Relaxed structures: Sc2GaAlO6

In Sc2GaAlO6, every Sc atom was replaced by Y, In or Gd. Each began in the structure of Sc2GaAlO6, and the atoms and the lattice relaxed within its symmetry.

Sc2GaAlO6 (R3), relaxed in PBE (Quantum ESPRESSO):
{"group": "R3", "cell": {"a": 5.14, "c": 13.875}, "sites": [["Al", "3a", 0, 0, 0.1518], ["Ga", "3a", 0, 0, 0.852], ["O", "9b", 0.0107, 0.3727, 0.4192], ["O", "9b", 0.042, 0.6754, 0.9114], ["Sc", "3a", 0, 0, 0.3626], ["Sc", "3a", 0, 0, 0.6419]]}

Y2GaAlO6 (R3), relaxed in PBEsol (VASP):
{"group": "R3", "cell": {"a": 5.282, "c": 14.307}, "sites": [["Al", "3a", 0, 0, 0.8457], ["Ga", "3a", 0, 0, 0.1516], ["O", "9b", 0.0282, 0.6361, 0.4244], ["O", "9b", 0.0569, 0.3407, 0.9115], ["Y", "3a", 0, 0, 0.3645], ["Y", "3a", 0, 0, 0.6306]]}

Y2GaAlO6 (R3), held on the lattice of Sc2GaAlO6, relaxed in PBEsol (VASP):
{"group": "R3", "cell": {"a": 5.103, "c": 13.739}, "sites": [["Al", "3a", 0, 0, 0.8452], ["Ga", "3a", 0, 0, 0.1518], ["O", "9b", 0.0273, 0.6287, 0.4229], ["O", "9b", 0.0642, 0.3386, 0.9133], ["Y", "3a", 0, 0, 0.3675], ["Y", "3a", 0, 0, 0.6269]]}
